Relaxed structures: AuMg

A uniaxial stress strained AuMg along [001]. Positive strain is tensile. The atoms and the rest of the lattice relaxed, so that the only stress is the imposed one.

AuMg (Pm-3m), +1.2% uniaxial strain along [001], relaxed in PBE (VASP):
{"group": "P4/mmm", "cell": {"a": 3.287, "c": 3.343}, "sites": [["Au", "1d", 0.5, 0.5, 0.5], ["Mg", "1a", 0, 0, 0]]}

AuMg (Pm-3m), +2.4% uniaxial strain along [001], relaxed in PBE (VASP):
{"group": "P4/mmm", "cell": {"a": 3.272, "c": 3.382}, "sites": [["Au", "1d", 0.5, 0.5, 0.5], ["Mg", "1a", 0, 0, 0]]}

AuMg (Pm-3m), +3.6% uniaxial strain along [001], relaxed in PBE (VASP):
{"group": "P4/mmm", "cell": {"a": 3.254, "c": 3.422}, "sites": [["Au", "1d", 0.5, 0.5, 0.5], ["Mg", "1a", 0, 0, 0]]}

AuMg (Pm-3m), +3.6% uniaxial strain along [001], other dimensions held, relaxed in PBE (VASP):
{"group": "P4/mmm", "cell": {"a": 3.303, "c": 3.422}, "sites": [["Au", "1d", 0.5, 0.5, 0.5], ["Mg", "1a", 0, 0, 0]]}
